Trigonal CuAc4HgGe2 from first principles

CuAc4HgGe2 was modelled from LiAc4HgGe2 (R-3m; itself made from LiAc2Si by substitution) by replacing Li by Cu.

How was it computed?
r2SCAN: meta-GGA DFT, gave the structure
PBEsol: plane-wave DFT, relaxed for itself
PET-OMat-S: machine-learned potential, relaxed for itself

Computing times, on virtual CPUs of a shared Intel Xeon (Granite Rapids) server
Method | k-points | One run
r2SCAN | 8×8×8 | 2.5 min on 6 CPUs
PBEsol | 8×8×8 | 2.5 min on 4 CPUs
PET-OMat-S | n/a | under 1 s on 1 CPU
One run is the wall time to compute the 8-atom cell from scratch, at fixed geometry with those k-points, plus any analysis of its bands, orbitals and charges, which differs between methods.

The density of states is a broadened average over interpolated bands, and can be 20% or more from the value at the Fermi level itself.

What does the calculation predict?
Property | Method and value
Formation energy (eV/atom) | r2SCAN gives −0.492, PBEsol gives −0.455, PET-OMat-S gives −0.438
Volume per atom (Å³) | r2SCAN gives 29.82, PBEsol gives 28.38, PET-OMat-S gives 29.93
Bulk modulus (GPa) | PET-OMat-S gives 49
Density of states at E_F (states/eV per atom) | r2SCAN gives 0.88, PBEsol gives 0.90

It has no band gap in r2SCAN, and the states at the Fermi level are mainly Ac d.

What is known of its stability?
At 0 K, PET-OMat-S finds no imaginary vibration in a supercell of 32 atoms.

Where are the atoms?
The crystal is trigonal (R-3m). Its primitive cell in fractional coordinates:
a, b, c = 5.51, 5.51, 9.616 Å; α, β, γ = 106.65°, 90°, 120°
Cu 0.5 0 0.5
Ge 0.7487 0.4974 0.2461
Ge 0.2513 0.5026 0.7539
Hg 0 0 0
Ac 0.6199 0.2397 0.8596
Ac 0.3801 0.7603 0.1404
Ac 0.1299 0.2598 0.3897
Ac 0.8701 0.7402 0.6103